Relaxed structures: PtI2

In PtI2, a fraction x of the I atoms was replaced by Br. Every composition used one cell of 12 atoms with 8 of these sites, and the atoms and the lattice relaxed.

PtI2 (P21/c), relaxed in r2SCAN:
{"group": "P2_1/c", "cell": {"a": 6.829, "b": 8.953, "c": 7.037, "beta": 103.33}, "sites": [["I", "4e", 0.0153, 0.0741, 0.2733], ["I", "4e", 0.4446, 0.6775, 0.7418], ["Pt", "4e", 0.2276, 0.6295, 0.9994]]}

Pt4I5Br3 (P1), relaxed in PBEsol:
12
Lattice="6.5831 0.0471 -0.0641 0.062 8.4931 -0.0316 -1.619 -0.0327 6.5593" pbc="T T T"
I 6.2 4.94 1.393
I 3.179 2.827 1.56
I 2.67 7.11 1.599
Br -0.412 0.571 1.909
Pt 4.224 1.101 3.238
Pt 0.73 7.384 3.309
Br 2.438 1.545 4.843
Br 1.784 5.781 4.823
I 5.294 7.786 4.814
I -1.061 3.489 4.951
Pt 3.482 3.142 6.416
Pt 0.011 5.336 6.487

Pt4I3Br5 (P1), relaxed in PBEsol:
12
Lattice="6.4735 0.0021 -0.0484 0.0006 8.4434 0.0429 -1.5793 0.032 6.4728" pbc="T T T"
Pt 4.948 3.133 0.004
Pt 1.464 5.332 0.067
I -0.218 0.705 1.616
Br 3.177 2.679 1.612
I 5.956 4.952 1.591
Br 2.533 6.861 1.641
Pt 4.236 1.09 3.122
Pt 0.759 7.345 3.256
Br 5.313 7.878 4.616
I 2.315 1.429 4.821
Br 1.678 5.708 4.896
Br -1.214 3.72 5.089

Pt2IBr3 (P1), relaxed in PBEsol:
12
Lattice="6.3539 0.0316 -0.0369 0.0377 8.4508 0.0589 -1.5432 0.0385 6.4384" pbc="T T T"
Pt 4.873 3.162 0.011
Pt 1.493 5.356 0.052
Br 3.112 2.69 1.612
I 5.9 4.945 1.612
Br 2.516 6.942 1.602
Br -0.276 0.623 1.7
Pt 4.161 1.1 3.124
Pt 0.759 7.386 3.243
Br 5.234 7.914 4.673
I 2.267 1.479 4.807
Br 1.723 5.777 4.826
Br -1.128 3.713 5.061

PtBr2 (P21/c), relaxed in r2SCAN:
{"group": "P2_1/c", "cell": {"a": 6.141, "b": 8.698, "c": 6.612, "beta": 101.04}, "sites": [["Br", "4e", 0.0104, 0.0599, 0.2655], ["Br", "4e", 0.45, 0.6889, 0.733], ["Pt", "4e", 0.2293, 0.6297, 0.9939]]}

PtBr2 (P21/c), relaxed in PBEsol:
{"group": "P2_1/c", "cell": {"a": 6.149, "b": 8.417, "c": 6.509, "beta": 102.57}, "sites": [["Br", "4e", 0.0112, 0.0686, 0.2664], ["Br", "4e", 0.4547, 0.6817, 0.7386], ["Pt", "4e", 0.2331, 0.629, 0.9972]]}
